Crystal record: NbV2C3 (Immm)

This crystal was built from NbC (Fm-3m) by replacing 66.7% of the Nb by V in an ordered pattern.

We optimised the atoms and lattice with plane-wave PBEsol in Quantum ESPRESSO, keeping the symmetry. For comparison we relaxed it with the machine-learned potential PET-MAD-S 1.6.

Computing times, on virtual CPUs of a shared server
Method | k-points | One run
PBEsol (Quantum ESPRESSO) | 11×11×11 | 2.1 min on 2 CPUs
PET-MAD-S 1.6 | n/a | under 1 s on 1 CPU
One run is the wall time to compute the 6-atom cell from scratch, at fixed geometry with those k-points, plus any analysis of its bands, orbitals and charges, which differs between methods.

The formation energy's elemental references include diamond-cubic C. The plasma energy is the unscreened one, from the bands' slopes on the Fermi surface, which was sampled on a fine grid of its own, and not on the k-mesh. It is not the plasmon's energy, which is shifted by transitions between bands. Among metals that have been measured, Drude fits to optical data mostly come within 10% of such values for simple and noble metals. They are up to about 40% lower for transition metals and their compounds, and lower still for strongly correlated ones. The mean over directions is a root mean square. The product ρλ of resistivity and mean free path follows from the Fermi surface alone, which was sampled on a fine grid of its own, and not on the k-mesh. It assumes one mean free path λ for all electrons, and gives neither ρ nor λ by itself. The smaller it is, the less resistivity a thin film's or wire's surfaces add. As a guide to real films it is rough: among metals that have been measured, fits to resistivity against thickness match it for some, and are larger for most, at times tenfold. The mean over directions is a harmonic one.

Method | Formation energy (eV/atom) | Volume per atom (Å³) | Drude plasma energy (mean over directions), in eV | Resistivity times mean free path, ρλ (mean over directions), in 10⁻¹⁶ Ω m²
PBEsol | −0.511 | 9.55 | 5.92 | 7.24
PET-MAD-S 1.6 | −0.586 | 9.84 | n/a | n/a

It has no band gap in PBEsol, and the states at the Fermi level are mainly V d.

At 0 K, PET-MAD-S 1.6 finds no imaginary vibration in a supercell of 48 atoms. Its PBEsol energy of mixing from NbC and VC in the Fm-3m structure is +58 meV/atom.

The crystal is orthorhombic (Immm). Its primitive cell in POSCAR format:
NbV2C3
1.0
2.1179 -2.1179 0
0 0 4.2606
-4.2335 -2.1156 -2.1303
C V Nb
3 2 1
Direct
0.6667 0.1667 0.3333
0.9915 0.4915 0.983
0.3418 0.8418 0.6837
0.9999 0.9999 0.9997
0.3335 0.3335 0.6669
0.6667 0.6667 0.3333